Relaxed structures: MnFeCoNi

A uniaxial stress strained MnFeCoNi along [100]. Positive strain is tensile. Indices refer to the conventional cell of the ordered crystal (Pmm2). The atoms and the rest of the lattice relaxed, so that the only stress is the imposed one.

MnFeCoNi (Pmm2), -0.8% uniaxial strain along [100], spin-polarized, relaxed in PBEsol (VASP):
{"group": "Pmm2", "cell": {"a": 2.455, "b": 3.472, "c": 4.931}, "sites": [["Co", "1d", 0.5, 0.5, 0.7505], ["Fe", "1a", 0, 0, 0.9961], ["Mn", "1a", 0, 0, 0.5043], ["Ni", "1d", 0.5, 0.5, 0.2491]]}

MnFeCoNi (Pmm2), +0.8% uniaxial strain along [100], spin-polarized, relaxed in PBEsol (VASP):
{"group": "Pmm2", "cell": {"a": 2.495, "b": 3.44, "c": 4.943}, "sites": [["Co", "1d", 0.5, 0.5, 0.7505], ["Fe", "1a", 0, 0, 0.9963], ["Mn", "1a", 0, 0, 0.504], ["Ni", "1d", 0.5, 0.5, 0.2491]]}

MnFeCoNi (Pmm2), +1.6% uniaxial strain along [100], spin-polarized, relaxed in PBEsol (VASP):
{"group": "Pmm2", "cell": {"a": 2.514, "b": 3.424, "c": 4.95}, "sites": [["Co", "1d", 0.5, 0.5, 0.7505], ["Fe", "1a", 0, 0, 0.9965], ["Mn", "1a", 0, 0, 0.5039], ["Ni", "1d", 0.5, 0.5, 0.2491]]}

MnFeCoNi (Pmm2), +1.6% uniaxial strain along [100], other dimensions held, spin-polarized, relaxed in PBEsol (VASP):
{"group": "Pmm2", "cell": {"a": 2.514, "b": 3.456, "c": 4.937}, "sites": [["Co", "1d", 0.5, 0.5, 0.7505], ["Fe", "1a", 0, 0, 0.9964], ["Mn", "1a", 0, 0, 0.5039], ["Ni", "1d", 0.5, 0.5, 0.2492]]}
